Relaxed structures: Y2O2S

Films of Y2O2S with (11-20) faces were cut to different thicknesses. Each has the bulk's composition, and bare surfaces. Indices refer to the conventional cell of the ordered crystal (P-3m1). The in-plane lattice was held at the bulk's, and all atoms relaxed.

Y2O2S (P-3m1), relaxed in PBEsol (GPAW):
{"group": "P-3m1", "cell": {"a": 3.756, "c": 6.526}, "sites": [["O", "2d", "1/3", "2/3", 0.6297], ["S", "1a", 0, 0, 0], ["Y", "2d", "1/3", "2/3", 0.2825]]}

The (11-20) surface of Y2O2S (P-3m1), 3.8 Å film, relaxed in PBEsol (GPAW):
10
Lattice="6.5265 0 0 0 6.5053 0 0 0 14.8806" pbc="T T F"
S 0 3.253 6.401
O 2.478 1.039 6.525
O 4.049 5.466 6.525
Y 4.668 1.052 6.752
Y 1.859 5.453 6.752
Y 1.859 2.201 8.129
Y 4.668 4.305 8.129
O 4.049 2.214 8.355
O 2.478 4.291 8.355
S 0 0 8.479

The (11-20) surface of Y2O2S (P-3m1), 5.6 Å film, relaxed in PBEsol (GPAW):
15
Lattice="6.5265 0 0 0 6.5053 0 0 0 16.7613" pbc="T T F"
S 0 3.253 6.385
O 2.434 1.018 6.588
Y 4.573 1.074 6.618
Y 1.954 5.432 6.618
O 4.092 5.487 6.588
S 0 0 8.381
Y 1.745 2.182 8.381
O 4.098 2.169 8.381
O 2.428 4.336 8.381
Y 4.781 4.324 8.381
Y 4.573 1.074 10.143
Y 1.954 5.432 10.143
O 2.434 1.018 10.173
O 4.092 5.487 10.173
S 0 3.253 10.377

The (11-20) surface of Y2O2S (P-3m1), 7.5 Å film, relaxed in PBEsol (GPAW):
20
Lattice="6.5265 0 0 0 6.5053 0 0 0 18.6419" pbc="T T F"
S 0 3.253 6.387
O 2.466 1.032 6.575
O 4.06 5.473 6.575
Y 4.611 1.07 6.672
Y 1.915 5.436 6.672
Y 1.809 2.18 8.289
Y 4.718 4.325 8.289
S 0 0 8.354
O 4.122 2.168 8.423
O 2.405 4.337 8.423
O 2.405 1.084 10.219
O 4.122 5.421 10.219
S 0 3.253 10.288
Y 4.718 1.072 10.353
Y 1.809 5.433 10.353
Y 1.915 2.183 11.97
Y 4.611 4.322 11.97
O 4.06 2.22 12.066
O 2.466 4.285 12.066
S 0 0 12.255
